Relaxed structures: CdHgZn6S8

In CdHgZn6S8, every Cd atom was replaced by Be, Mg or Pb. Each began in the structure of CdHgZn6S8, and the atoms and the lattice relaxed within its symmetry.

PbHgZn6S8 (P3m1), held on the lattice of CdHgZn6S8, relaxed in PBEsol (VASP):
{"group": "P3m1", "cell": {"a": 3.857, "c": 25.586}, "sites": [["Hg", "1b", "1/3", "2/3", 0.6497], ["Pb", "1a", 0, 0, 0.4955], ["S", "1a", 0, 0, 0.0917], ["S", "1a", 0, 0, 0.3222], ["S", "1a", 0, 0, 0.6071], ["S", "1a", 0, 0, 0.8612], ["S", "1b", "1/3", "2/3", 0.2072], ["S", "1b", "1/3", "2/3", 0.7466], ["S", "1c", "2/3", "1/3", 0.4361], ["S", "1c", "2/3", "1/3", 0.9767], ["Zn", "1a", 0, 0, 0.0018], ["Zn", "1a", 0, 0, 0.2324], ["Zn", "1a", 0, 0, 0.7712], ["Zn", "1b", "1/3", "2/3", 0.1172], ["Zn", "1c", "2/3", "1/3", 0.3468], ["Zn", "1c", "2/3", "1/3", 0.8866]]}
